Relaxed structures: SnSi4C3Ge2

Films of SnSi4C3Ge2 with (11-20) faces were cut to different thicknesses. Each has the bulk's composition, and bare surfaces. Indices refer to the conventional cell of the ordered crystal (P3m1). The in-plane lattice was held at the bulk's, and all atoms relaxed.

The (11-20) surface of SnSi4C3Ge2 (P3m1), 3.5 Å film, relaxed in PBEsol (GPAW):
20
Lattice="14.7107 0 0 0 6.0072 0 0 0 14.7341" pbc="T T F"
Ge 9.458 2.553 5.844
Ge 0.913 0.845 5.909
C 12.888 4.776 6.517
Sn 11.78 3.081 7.046
Si 14.624 4.976 6.982
Si 2.971 0.901 7.137
C 6.611 0.966 7.27
C 3.896 2.426 7.262
Si 5.684 2.47 7.284
Si 8.407 1.035 7.38
Si 8.407 4.038 7.354
Si 5.684 5.473 7.45
C 6.611 3.97 7.464
C 3.896 5.43 7.472
Si 2.971 3.905 7.597
Sn 11.78 0.077 7.688
Si 14.624 1.972 7.752
C 12.888 1.773 8.218
Ge 0.913 3.849 8.825
Ge 9.458 5.556 8.89

The (11-20) surface of SnSi4C3Ge2 (P3m1), 5.2 Å film, relaxed in PBEsol (GPAW):
30
Lattice="14.7107 0 0 0 6.0072 0 0 0 16.4683" pbc="T T F"
Ge 9.258 3.285 5.838
Ge 0.915 1.302 5.887
Sn 11.921 3.026 6.513
C 12.829 4.945 6.485
Si 14.575 5.261 6.62
Si 8.276 1.252 6.74
C 6.502 0.894 6.807
Si 3.015 0.766 7.041
Si 5.855 5.193 6.951
C 4.02 5.197 7.367
Si 14.589 1.565 8.234
C 12.725 1.903 8.234
C 3.914 2.003 8.234
Si 5.802 1.957 8.234
Si 8.381 3.498 8.234
Si 3.227 3.731 8.234
Ge 0.875 3.773 8.234
C 6.507 3.863 8.234
Ge 9.383 5.704 8.234
Sn 11.959 5.875 8.234
C 4.02 5.197 9.102
Si 3.015 0.766 9.427
Si 5.855 5.193 9.518
C 6.502 0.894 9.661
Si 8.276 1.252 9.728
Si 14.575 5.261 9.848
Sn 11.921 3.026 9.956
C 12.829 4.945 9.983
Ge 0.915 1.302 10.581
Ge 9.258 3.285 10.631

The (11-20) surface of SnSi4C3Ge2 (P3m1), 6.9 Å film, relaxed in PBEsol (GPAW):
40
Lattice="14.7107 0 0 0 6.0072 0 0 0 18.2024" pbc="T T F"
Ge 9.157 3.256 5.627
Ge 0.961 1.219 5.764
Sn 11.799 3.084 6.521
C 12.853 4.927 6.453
Si 14.625 5.229 6.557
Si 8.315 1.276 6.668
C 6.559 0.901 6.941
Si 3.025 0.788 7.091
C 3.956 5.228 7.132
Si 5.741 5.304 7.195
Si 14.609 1.756 7.953
Si 8.342 3.706 8.023
C 12.741 1.916 8.119
C 3.886 2.04 8.212
Si 5.801 1.999 8.218
C 6.437 3.902 8.24
Ge 9.394 5.831 8.192
Sn 12.02 5.878 8.192
Ge 0.921 3.888 8.258
Si 3.322 3.95 8.339
Ge 0.921 0.884 9.945
Si 3.322 0.947 9.863
C 6.437 0.899 9.963
Ge 9.394 2.828 10.01
Sn 12.02 2.874 10.01
C 3.886 5.043 9.99
Si 5.801 5.003 9.984
C 12.741 4.919 10.083
Si 8.342 0.703 10.18
Si 14.609 4.76 10.25
Si 5.741 2.3 11.007
C 3.956 2.224 11.071
Si 3.025 3.792 11.112
C 6.559 3.905 11.261
Si 8.315 4.28 11.535
Si 14.625 2.225 11.646
Sn 11.799 0.081 11.681
C 12.853 1.923 11.749
Ge 0.961 4.223 12.438
Ge 9.157 0.253 12.575
